Crystal record: V2Fe4Ni5Pt (I4mm)

V2Fe4Ni5Pt was derived from VFe2Pt3 (P4/mmm) by replacing 83.3% of the Pt by Ni in an ordered pattern.

How was it computed?
PBEsol: plane-wave DFT (VASP), gave the structure
SevenNet-0: machine-learned potential, relaxed for itself
r2SCAN: meta-GGA DFT (VASP), at the PBEsol geometry

Computing times, on virtual CPUs of a shared Intel Xeon server
Method | k-points | One run
PBEsol (VASP) | 9×9×9 | 3.6 min on 12 CPUs
r2SCAN (VASP) | 9×9×9 | 9.3 min on 16 CPUs
SevenNet-0 | n/a | under 1 s on 1 CPU
One run is the wall time to compute the 12-atom cell from scratch, at fixed geometry with those k-points, plus any analysis of its bands, orbitals and charges, which differs between methods.

The density of states is a broadened average over interpolated bands, and can be 20% or more from the value at the Fermi level itself. Bulk V2Fe4Ni5Pt was computed with parallel spins. At its relaxed geometry under PBEsol, one antiparallel start ends about 100 meV per magnetic atom higher, and no other order was tried.

What does the calculation predict?
Property | Method and value
Formation energy (eV/atom) | PBEsol gives −0.144, SevenNet-0 gives −0.116
Spin moment per atom (μB) | PBEsol gives 1.03, r2SCAN gives 1.14
Volume per atom (Å³) | PBEsol gives 11.41, SevenNet-0 gives 11.94
Density of states within 0.4 eV of E_F (states/eV per atom) | PBEsol gives 0.88, r2SCAN gives 0.69

It has no band gap in PBEsol, and the states at the Fermi level are mainly Fe d, Ni d and V d.

What is known of its stability?
At 0 K, SevenNet-0 finds it unstable, with imaginary vibration at the zone centre (down to 70i cm⁻¹). Its PBEsol energy of mixing from VFe2Pt3 and VFe2Ni3 in the P4/mmm structure is −7 meV/atom.

Where are the atoms?
data_V2Fe4Ni5Pt
_symmetry_space_group_name_H-M 'I4mm'
_symmetry_Int_Tables_number 107
_cell_length_a 3.552
_cell_length_b 3.552
_cell_length_c 21.703
_cell_angle_alpha 90
_cell_angle_beta 90
_cell_angle_gamma 90
loop_
_atom_site_label
_atom_site_fract_x
_atom_site_fract_y
_atom_site_fract_z
V1 0 0.5 0.0042
Fe1 0 0.5 0.168
Fe2 0 0.5 0.3276
Ni1 0 0 0.2481
Ni2 0 0 0.7478
Ni3 0 0 0.0875
Ni4 0 0 0.5874
Ni5 0 0 0.4144
Pt1 0 0 0.9151